Relaxed structures: ThGeSe

The amount of Cl in ThGeSe was varied, by putting it in place of one Se atom in cells of 30 and 12 atoms. In each cell the atoms and the lattice relaxed.

Cl substituting for Se in ThGeSe (I4/mmm), 10% Cl, relaxed in r2SCAN:
{"group": "I4", "cell": {"a": 9.092, "c": 17.56}, "sites": [["Cl", "2a", 0, 0, 0.8867], ["Ge", "4b", 0, 0.5, 0.1997], ["Ge", "8c", 0.0999, 0.801, 0.7006], ["Ge", "8c", 0.1007, 0.7982, 0.2006], ["Se", "2a", 0, 0, 0.5117], ["Se", "8c", 0.0992, 0.2962, 0.011], ["Se", "8c", 0.1005, 0.3004, 0.3881], ["Th", "2a", 0, 0, 0.0728], ["Th", "2a", 0, 0, 0.3322], ["Th", "8c", 0.0992, 0.3, 0.5677], ["Th", "8c", 0.1008, 0.3033, 0.8314]]}

Cl substituting for Se in ThGeSe (I4/mmm), 10% Cl, relaxed in PBEsol:
{"group": "I4", "cell": {"a": 8.97, "c": 17.342}, "sites": [["Cl", "2a", 0, 0, 0.8864], ["Ge", "4b", 0, 0.5, 0.1998], ["Ge", "8c", 0.1, 0.8007, 0.7004], ["Ge", "8c", 0.1005, 0.7985, 0.2006], ["Se", "2a", 0, 0, 0.5121], ["Se", "8c", 0.0994, 0.2965, 0.0114], ["Se", "8c", 0.1001, 0.3004, 0.3877], ["Th", "2a", 0, 0, 0.0703], ["Th", "2a", 0, 0, 0.3341], ["Th", "8c", 0.0991, 0.3001, 0.5659], ["Th", "8c", 0.1006, 0.3022, 0.8334]]}

Cl substituting for Se in ThGeSe (I4/mmm), 25% Cl, relaxed in r2SCAN:
12
Lattice="4.0899 4.0899 0 4.0743 -4.0743 0 2.0449 2.0449 -8.6903" pbc="T T T"
Ge 6.207 0.061 -8.673
Ge 8.119 1.973 -8.673
Ge 4.135 2.133 -8.673
Ge 6.047 4.045 -8.673
Th 2.045 2.045 -6.469
Th 6.127 2.053 -6.408
Se 4.082 0.008 -5.463
Cl 4.09 4.09 -5.394
Se 2.045 2.045 -3.331
Se 6.127 2.053 -3.261
Th 4.082 0.008 -2.314
Th 4.09 4.09 -2.188

Cl substituting for Se in ThGeSe (I4/mmm), 25% Cl, relaxed in PBEsol:
12
Lattice="4.0257 4.0257 0 4.0178 -4.0178 0 2.0129 2.0129 -8.5883" pbc="T T T"
Ge 6.094 0.032 -8.574
Ge 8.019 1.958 -8.574
Ge 4.05 2.076 -8.574
Ge 5.975 4.002 -8.574
Th 2.013 2.013 -6.34
Th 6.035 2.017 -6.31
Se 4.022 0.004 -5.395
Cl 4.026 4.026 -5.345
Se 2.013 2.013 -3.273
Se 6.035 2.017 -3.223
Th 4.022 0.004 -2.303
Th 4.026 4.026 -2.221
